Computed properties of Lu4C2SbAs (P-6m2)

Lu4C2SbAs was modelled from Sc4C2SbAs (P-6m2) by replacing Sc by Lu.

Method
Our DFT code relaxed the cell in r2SCAN, with our DFT code's soft PAW datasets, plane waves to 500 eV, Gaussian smearing of 0.1 eV. A copy was also relaxed with PBEsol (our DFT code) and the machine-learned potential PET-OMat-S.

Computing times, on virtual CPUs of a shared AMD EPYC server
Method | k-points | One run
r2SCAN (our DFT code) | 12×12×3 | 1.7 min on 1 CPU
r2SCAN (VASP) | 12×12×3 | not given
PBEsol (our DFT code) | 12×12×3 | 63 s on 1 CPU
LAK (VASP) | 12×12×3 | not given
MS-PBEl (VASP) | 12×12×3 | not given
HSE06 (our DFT code) | 10×10×3 | 1.8 min on 8 CPUs
PET-OMat-S | n/a | under 1 s on 1 CPU
One run is the wall time to compute the 8-atom cell from scratch, at fixed geometry with those k-points, plus any analysis of its bands, orbitals and charges, which differs between methods.

The formation energy's elemental references include diamond-cubic C. The density of states is a broadened average over interpolated bands, and can be 20% or more from the value at the Fermi level itself.

Structure
{"space_group": "P-6m2 (No. 187)", "abc_angstrom": [3.576, 3.576, 14.007], "angles": [90, 90, 120], "sites": [["C", "2h", 0.3333, 0.6667, 0.2608], ["Lu", "2i", 0.6667, 0.3333, 0.3572], ["Lu", "2g", 0, 0, 0.1734], ["As", "1b", 0, 0, 0.5], ["Sb", "1e", 0.6667, 0.3333, 0]]}

Properties
Formation energy (eV/atom): r2SCAN gives −0.940, PBEsol gives −0.784, PET-OMat-S gives −0.774
Volume per atom (Å³): r2SCAN gives 19.38, PBEsol gives 18.77, PET-OMat-S gives 19.69
Bulk modulus (GPa): PBEsol gives 101, PET-OMat-S gives 91
Density of states at E_F (states/eV per atom): r2SCAN gives 0.25, PBEsol gives 0.27
Shear modulus (GPa): PBEsol gives 59, PET-OMat-S gives 52

It has no band gap in r2SCAN, and the states at the Fermi level are mainly Lu d, As p and Sb p. It has none in HSE06 either. Local-orbital optB88-vdW in the program CP2K has no result, as its relaxation didn't settle in 14 steps.

Stability
At 0 K, PBEsol finds an imaginary vibration in a supercell of 256 atoms, which may only come from too few k-points.